Relaxed structures: BaCd2P2

One point defect at a time was put into BaCd2P2: P vacancy; Ba vacancy. The perfect cell has 30 atoms. Its lattice was held, and the atoms relaxed.

A neutral P vacancy in BaCd2P2 (P-3m1), 30-atom cell, spin-polarized, relaxed in PBE (VASP):
{"group": "P31m", "cell": {"a": 7.709, "c": 15.203}, "sites": [["Ba", "3c", 0, 0.3318, 0.9977], ["Ba", "3c", 0, 0.3428, 0.5004], ["Cd", "1a", 0, 0, 0.3172], ["Cd", "1a", 0, 0, 0.7976], ["Cd", "2b", "1/3", "2/3", 0.3159], ["Cd", "2b", "1/3", "2/3", 0.8155], ["Cd", "3c", 0, 0.6666, 0.1844], ["Cd", "3c", 0, 0.6781, 0.6842], ["P", "1a", 0, 0, 0.1348], ["P", "2b", "1/3", "2/3", 0.1342], ["P", "2b", "1/3", "2/3", 0.6361], ["P", "3c", 0, 0.6673, 0.3707], ["P", "3c", 0, 0.6704, 0.8674]]}

A neutral Ba vacancy in BaCd2P2 (P-3m1), 30-atom cell, relaxed in PBE (VASP):
{"group": "P-31m", "cell": {"a": 7.709, "c": 15.203}, "sites": [["Ba", "1b", 0, 0, 0.5], ["Ba", "2c", "1/3", "2/3", 0], ["Ba", "2d", "1/3", "2/3", 0.5], ["Cd", "6k", 0, 0.3254, 0.1796], ["Cd", "6k", 0, 0.3371, 0.6859], ["P", "6k", 0, 0.3313, 0.3685], ["P", "6k", 0, 0.3384, 0.8634]]}
